Orthorhombic CsFe2SbP from first principles

This crystal was modelled from CsFe2As2 (I4/mmm) by replacing As by P, then replacing 50% of the P by Sb in an ordered pattern.

How was it computed?
The geometry is from PBEsol (our DFT code, 420 eV cutoff) under symmetry constraints. Single-point runs followed with the hybrid HSE06 (our DFT code). Values from the machine-learned potential PET-OMat-S follow a separate relaxation.

Computing times, on virtual CPUs of a shared AMD EPYC server
Method | k-points | One run
PBEsol (our DFT code) | 6×6×6 | 1.9 min on 1 CPU
TM (VASP) | 6×6×6 | not given
HISS (our DFT code) | 6×6×6 | 2.3 min on 16 CPUs
HSE06 (our DFT code) | 6×6×6 | 2.2 min on 16 CPUs
PET-OMat-S | n/a | under 1 s on 1 CPU
PBEsol+DMFT (w2dynamics) | 6×6×6 | not given
One run is the wall time to compute the 10-atom cell from scratch, at fixed geometry with those k-points, plus any analysis of its bands, orbitals and charges, which differs between methods. DMFT's k-points and times are for primitive cells, which can have fewer atoms, and one run covers its bands and all the iterations of its loop.

The formation energy's elemental references include orthorhombic P. HSE06 tends to make a metal's bands too wide and its moments too large, so a GGA is often nearer to measurement. The density of states is a broadened average over interpolated bands, and can be 20% or more from the value at the Fermi level itself. Bulk CsFe2SbP was computed with parallel spins. At its relaxed geometry under PBEsol, one antiparallel start ends within 15 meV per magnetic atom, so the true order is left open.

Where are the atoms?
{"space_group": "Cmcm (No. 63)", "abc_angstrom": [5.44, 15.547, 5.287], "angles": [90, 90, 90], "sites": [["Fe", "8e", 0.2242, 0, 0], ["Sb", "4c", 0, 0.4046, 0.25], ["P", "4c", 0, 0.0806, 0.25], ["Cs", "4c", 0, 0.2474, 0.75]]}

What does the calculation predict?
Formation energy (eV/atom): PBEsol gives −0.256, PET-OMat-S gives −0.225
Spin moment per atom (μB): PBEsol gives 0.25, HSE06 gives 1.00
Volume per atom (Å³): PBEsol gives 22.36, PET-OMat-S gives 24.27
Bulk modulus (GPa): PET-OMat-S gives 34
Density of states within 0.4 eV of E_F (states/eV per atom): PBEsol gives 0.85, HSE06 gives 0.28

It has no band gap in PBEsol, and the states at the Fermi level are mainly Fe d. It has none in HISS or HSE06 either. r2SCAN in the program VASP has no result, as it relaxes the crystal to another structure. Dynamical mean-field theory (PBEsol+DMFT in w2dynamics; U = 6.6 eV and J = 0.82 eV on Fe d; a static U of 2 eV on P p and 2 eV on Sb p) describes the paramagnet at 600 K. Such results depend on U and J, and some true Mott insulators stay metals. The paramagnet is a Fermi liquid. It has a mass enhancement of 2.0 and unscreened d moments of up to 0.8 μB.

What is known of its stability?
At 0 K, PET-OMat-S finds no imaginary vibration in a supercell of 80 atoms.